Relaxed structures: HgS

In HgS, a fraction x of the Hg atoms was replaced by Zn. Every composition used one cell of 12 atoms with 6 of these sites, and the atoms and the lattice relaxed.

HgS (C2), relaxed in rVV10 (our DFT code):
{"group": "C2", "cell": {"a": 7.339, "b": 4.236, "c": 9.676, "beta": 90.0}, "sites": [["Hg", "2b", 0, 0.2793, 0.5], ["Hg", "4c", 0.1396, 0.8604, 0.8333], ["S", "2a", 0, 0.5052, 0], ["S", "4c", 0.2473, 0.2474, 0.6667]]}

HgS (C2), relaxed in LDA (SIESTA):
{"group": "C2", "cell": {"a": 6.834, "b": 3.946, "c": 9.317, "beta": 90.02}, "sites": [["Hg", "2b", 0, 0.3401, 0.5], ["Hg", "4c", 0.1701, 0.83, 0.8334], ["S", "2a", 0, 0.4444, 0], ["S", "4c", 0.2223, 0.7777, 0.3332]]}

ZnHg2S3 (P1), relaxed in LDA (SIESTA):
12
Lattice="-1.9105 3.4008 0.0402 -5.7909 -3.4341 -0.0604 3.8711 0.1362 9.086" pbc="T T T"
Zn -4.7 -1.57 -0.019
Hg -2.604 2.152 0.053
S -5.867 -0.113 1.387
S -1.962 0.124 1.649
Hg -2.6 -2.171 2.938
Zn -0.761 1.553 3.024
S -4.757 -1.476 4.404
S -0.731 -1.48 4.437
Hg -2.432 0.066 6.055
Hg 1.177 0.118 6.053
S -2.655 -1.858 7.552
S -0.901 1.718 7.725

Zn2HgS3 (P1), relaxed in r2SCAN+D3(BJ) (our DFT code):
12
Lattice="-1.9703 3.2713 -0.0152 -5.9526 -3.2952 0.0492 3.923 -0.0502 8.8686" pbc="T T T"
S -2.15 -0.086 1.412
S -6 0.073 1.611
Hg -0.636 1.033 2.944
Zn -2.924 -1.783 3.058
S -4.862 -1.617 4.57
S -1.169 -1.614 4.555
Zn -2.254 -0.036 5.91
Zn 1.933 0.002 5.948
S -0.923 1.52 7.237
S -3.177 -1.61 7.44
Hg -0.859 -1.341 8.8
Zn 0.954 1.679 8.832

Zn2HgS3 (P1), relaxed in LDA (SIESTA):
12
Lattice="-1.9342 3.2355 -0.0078 -5.8357 -3.2549 -0.0006 3.8936 -0.0032 8.8337" pbc="T T T"
S -2.156 -0.083 1.382
S -5.975 0.065 1.588
Zn -2.829 -1.8 2.993
Hg -0.665 1.077 2.969
S -4.701 -1.523 4.512
S -1.046 -1.534 4.459
Zn -2.215 -0.012 5.85
Zn 1.879 0.034 5.924
S -0.838 1.481 7.196
S -3.005 -1.611 7.372
Hg -0.773 -1.238 8.756
Zn 1.008 1.76 8.789

Zn5HgS6 (P1), relaxed in r2SCAN+D3(BJ) (our DFT code):
12
Lattice="-1.9463 3.2808 -0.0284 -5.6983 -3.1996 -0.0191 3.8766 -0.0843 8.8333" pbc="T T T"
Zn -4.689 -1.505 0.006
S -5.745 0.03 1.429
S -2.002 -0.007 1.642
Zn -2.797 -1.741 2.985
Zn -0.948 1.6 2.961
S -2.866 1.603 4.387
S 0.948 1.583 4.398
Zn 1.845 -0.066 5.834
Zn -1.89 -0.024 5.819
S -2.677 -1.753 7.24
S -1.042 1.631 7.245
Hg 1.131 1.872 8.765

Zn5HgS6 (P1), relaxed in LDA (SIESTA):
12
Lattice="-1.9243 3.2485 -0.0168 -5.6423 -3.1731 -0.0092 3.8127 -0.0647 8.761" pbc="T T T"
Zn -4.598 -1.413 0.013
S -5.743 0.031 1.432
S -2.065 0.009 1.617
Zn -0.92 1.521 2.944
Zn -2.741 -1.789 2.963
S -4.694 -1.558 4.353
S -2.829 1.628 4.369
Zn 1.737 -0.055 5.789
Zn -1.958 -0.021 5.79
S -2.641 -1.767 7.196
S -0.999 1.572 7.217
Hg 1.144 1.945 8.714

ZnS (C222), relaxed in rVV10 (our DFT code):
{"group": "C222", "cell": {"a": 3.819, "b": 6.612, "c": 8.787}, "sites": [["S", "2b", 0, 0.5, 0], ["S", "4k", 0.25, 0.25, 0.3333], ["Zn", "2c", 0, 0.5, 0.5], ["Zn", "4k", 0.25, 0.25, 0.8333]]}

ZnS (started in C222), relaxed in r2SCAN+D3(BJ) (our DFT code):
{"group": "P6_222", "cell": {"a": 3.739, "c": 8.649}, "sites": [["S", "3d", 0, 0.5, "1/6"], ["Zn", "3c", 0, 0.5, "2/3"]]}

ZnS (C222), relaxed in LDA (SIESTA):
{"group": "C222", "cell": {"a": 3.715, "b": 6.433, "c": 8.602}, "sites": [["S", "2b", 0, 0.5, 0], ["S", "4k", 0.25, 0.25, 0.3333], ["Zn", "2c", 0, 0.5, 0.5], ["Zn", "4k", 0.25, 0.25, 0.8333]]}
